Ti6ZnTe2 (P-62m)

Ti6ZnTe2 was built from Ti6CuTe2 (P-62m) by replacing Cu by Zn.

r2SCAN: meta-GGA DFT (our DFT code), gave the structure
HSE06: hybrid DFT (our DFT code), relaxed for itself
PBEsol: plane-wave DFT (our DFT code), relaxed for itself
PET-OMAD-S: machine-learned potential, relaxed for itself

Computing times, on virtual CPUs of a shared AMD EPYC server
Method | k-points | One run
r2SCAN (our DFT code) | 5×5×9 | 59 s on 1 CPU
PBEsol (our DFT code) | 5×5×9 | 40 s on 1 CPU
SCAN (VASP) | 5×5×9 | not given
HSE06 (our DFT code) | 5×5×9 | 2 min on 6 CPUs
PET-OMAD-S | n/a | under 1 s on 1 CPU
One run is the wall time to compute the 9-atom cell from scratch, at fixed geometry with those k-points, plus any analysis of its bands, orbitals and charges, which differs between methods.

HSE06 tends to make a metal's bands too wide and its moments too large, so a GGA is often nearer to measurement. The density of states is a broadened average over interpolated bands, and can be 20% or more from the value at the Fermi level itself. A review of the runs doubts the density of states, as the average over energy may be far from the value at the Fermi level itself, and can even change the other way.

data_Ti6ZnTe2
_symmetry_space_group_name_H-M 'P-62m'
_symmetry_Int_Tables_number 189
_cell_length_a 7.075
_cell_length_b 7.075
_cell_length_c 3.722
_cell_angle_alpha 90
_cell_angle_beta 90
_cell_angle_gamma 120
loop_
_atom_site_label
_atom_site_fract_x
_atom_site_fract_y
_atom_site_fract_z
Ti1 0 0.3992 0
Ti2 0 0.7621 0.5
Zn1 0 0 0
Te1 0.3333 0.6667 0.5

At 0 K, r2SCAN finds no imaginary vibration in a supercell of 144 atoms.

Formation energy (eV/atom): r2SCAN gives −0.432, HSE06 gives −0.426, PBEsol gives −0.419, PET-OMAD-S gives −0.434
Volume per atom (Å³): r2SCAN gives 17.93, HSE06 gives 17.68, PBEsol gives 17.41, PET-OMAD-S gives 17.40
Bulk modulus (GPa): PBEsol gives 124, PET-OMAD-S gives 121
Density of states at E_F (states/eV per atom): r2SCAN gives 0.68, HSE06 gives 0.39, PBEsol gives 0.85
Shear modulus (GPa): PBEsol gives 52, PET-OMAD-S gives 53
Debye temperature from elasticity (K): PBEsol gives 365, PET-OMAD-S gives 370
Highest phonon at Γ (cm⁻¹): PBEsol gives 311, PET-OMAD-S gives 311

It has no band gap in r2SCAN, and the states at the Fermi level are mainly Ti d. It has none in HSE06 either.